Relaxed structures: CoPt6Sn

One point defect at a time was put into CoPt6Sn: Sn vacancy; Pt vacancy (next to 2 Co, 8 Pt and 2 Sn); C interstitial. The perfect cell has 32 atoms. Its lattice was held, and the atoms relaxed.

CoPt6Sn (P4/mmm), spin-polarized, relaxed in r2SCAN:
{"group": "P4/mmm", "cell": {"a": 3.95, "c": 7.914}, "sites": [["Co", "1a", 0, 0, 0], ["Pt", "1c", 0.5, 0.5, 0], ["Pt", "1d", 0.5, 0.5, 0.5], ["Pt", "4i", 0, 0.5, 0.2386], ["Sn", "1b", 0, 0, 0.5]]}

A neutral Sn vacancy in CoPt6Sn (P4/mmm), 32-atom cell, spin-polarized, relaxed in r2SCAN:
{"group": "I4/mmm", "cell": {"a": 5.585, "c": 31.656}, "sites": [["Co", "4e", 0, 0, 0.1221], ["Co", "4e", 0, 0, 0.3776], ["Pt", "4c", 0, 0.5, 0], ["Pt", "4d", 0, 0.5, 0.25], ["Pt", "8g", 0, 0.5, 0.1231], ["Pt", "16m", 0.2467, 0.2467, 0.0629], ["Pt", "16m", 0.2494, 0.2494, 0.1834], ["Sn", "2b", 0, 0, 0.5], ["Sn", "4e", 0, 0, 0.2506]]}

A neutral Sn vacancy in CoPt6Sn (P4/mmm), 32-atom cell, spin-polarized, relaxed in PBEsol:
{"group": "I4/mmm", "cell": {"a": 5.553, "c": 31.381}, "sites": [["Co", "4e", 0, 0, 0.1223], ["Co", "4e", 0, 0, 0.3779], ["Pt", "4c", 0, 0.5, 0], ["Pt", "4d", 0, 0.5, 0.25], ["Pt", "8g", 0, 0.5, 0.1229], ["Pt", "16m", 0.2462, 0.2462, 0.063], ["Pt", "16m", 0.2499, 0.2499, 0.183], ["Sn", "2b", 0, 0, 0.5], ["Sn", "4e", 0, 0, 0.2502]]}

A neutral Pt vacancy (next to 2 Co, 8 Pt and 2 Sn) in CoPt6Sn (P4/mmm), 32-atom cell, spin-polarized, relaxed in r2SCAN:
31
Lattice="-3.9495 3.9495 0 -3.9495 -3.9495 0 3.9495 0 15.8281" pbc="T T T"
Co -3.95 -3.924 0.033
Co -3.95 -0.026 0.033
Pt -5.878 -1.975 0.067
Pt -2.021 -1.975 0.067
Pt -5.924 0 1.909
Pt -1.975 0 1.909
Pt -3.95 1.975 1.86
Sn -3.95 -0.105 3.848
Sn 0 0.105 3.848
Pt -1.925 -1.975 3.949
Pt -2.024 1.975 3.949
Pt -3.95 -1.975 5.996
Pt -5.924 0 5.983
Pt -1.975 0 5.983
Pt -3.95 1.975 6.048
Pt -1.983 -1.975 7.902
Co -3.95 0 7.892
Co 0 0 7.892
Pt -1.966 1.975 7.902
Pt 0 -1.975 9.792
Pt -1.975 0 9.8
Pt 1.975 0 9.8
Pt 0 1.975 9.805
Pt -1.949 -1.975 11.882
Sn -3.95 -0.014 11.89
Sn 0 0.014 11.89
Pt -2 1.975 11.882
Pt 0 1.975 13.939
Pt 0 -1.975 13.99
Pt -1.975 0 13.988
Pt 1.975 0 13.988

A neutral Pt vacancy (next to 2 Co, 8 Pt and 2 Sn) in CoPt6Sn (P4/mmm), 32-atom cell, spin-polarized, relaxed in PBEsol:
31
Lattice="-3.9263 3.9263 0 -3.9263 -3.9263 0 3.9263 0 15.6905" pbc="T T T"
Co -3.926 -3.908 0.026
Co -3.926 -0.018 0.026
Pt -5.794 -1.963 0.074
Pt -2.059 -1.963 0.074
Pt -3.926 1.963 1.804
Pt -5.89 0 1.882
Pt -1.963 0 1.882
Sn -3.926 -0.127 3.8
Sn 0 0.127 3.8
Pt -1.885 -1.963 3.913
Pt -2.042 1.963 3.913
Pt -3.926 -1.963 5.945
Pt -5.89 0 5.939
Pt -1.963 0 5.939
Pt -3.926 1.963 6.005
Pt -1.973 -1.963 7.832
Co -3.926 0.002 7.824
Co 0 -0.002 7.824
Pt -1.953 1.963 7.832
Pt 0 -1.963 9.704
Pt -1.963 0 9.707
Pt 1.963 0 9.707
Pt 0 1.963 9.705
Pt -1.964 -1.963 11.788
Sn -3.926 -0.008 11.788
Sn 0 0.008 11.788
Pt -1.962 1.963 11.788
Pt 0 -1.963 13.846
Pt -1.963 0 13.882
Pt 1.963 0 13.882
Pt 0 1.963 13.885

A neutral C interstitial in CoPt6Sn (P4/mmm), 32-atom cell, spin-polarized, relaxed in r2SCAN:
{"group": "I4mm", "cell": {"a": 5.585, "c": 31.656}, "sites": [["C", "2a", 0, 0, 0.2043], ["Co", "2a", 0, 0, 0], ["Co", "2a", 0, 0, 0.2605], ["Co", "2a", 0, 0, 0.4995], ["Co", "2a", 0, 0, 0.7539], ["Pt", "4b", 0, 0.5, 0.0002], ["Pt", "4b", 0, 0.5, 0.1258], ["Pt", "4b", 0, 0.5, 0.2535], ["Pt", "4b", 0, 0.5, 0.3773], ["Pt", "8c", 0.2455, 0.2455, 0.6916], ["Pt", "8c", 0.2473, 0.2473, 0.8134], ["Pt", "8c", 0.2476, 0.2476, 0.559], ["Pt", "8c", 0.2499, 0.2499, 0.9413], ["Sn", "2a", 0, 0, 0.1177], ["Sn", "2a", 0, 0, 0.3771], ["Sn", "2a", 0, 0, 0.6238], ["Sn", "2a", 0, 0, 0.878]]}

A neutral C interstitial in CoPt6Sn (P4/mmm), 32-atom cell, spin-polarized, relaxed in PBEsol:
{"group": "I4mm", "cell": {"a": 5.553, "c": 31.381}, "sites": [["C", "2a", 0, 0, 0.2042], ["Co", "2a", 0, 0, 0.0002], ["Co", "2a", 0, 0, 0.26], ["Co", "2a", 0, 0, 0.4994], ["Co", "2a", 0, 0, 0.7541], ["Pt", "4b", 0, 0.5, 0.0002], ["Pt", "4b", 0, 0.5, 0.1256], ["Pt", "4b", 0, 0.5, 0.2534], ["Pt", "4b", 0, 0.5, 0.3773], ["Pt", "8c", 0.245, 0.245, 0.6918], ["Pt", "8c", 0.2475, 0.2475, 0.8131], ["Pt", "8c", 0.2478, 0.2478, 0.5588], ["Pt", "8c", 0.25, 0.25, 0.4417], ["Sn", "2a", 0, 0, 0.1186], ["Sn", "2a", 0, 0, 0.3771], ["Sn", "2a", 0, 0, 0.6238], ["Sn", "2a", 0, 0, 0.8777]]}
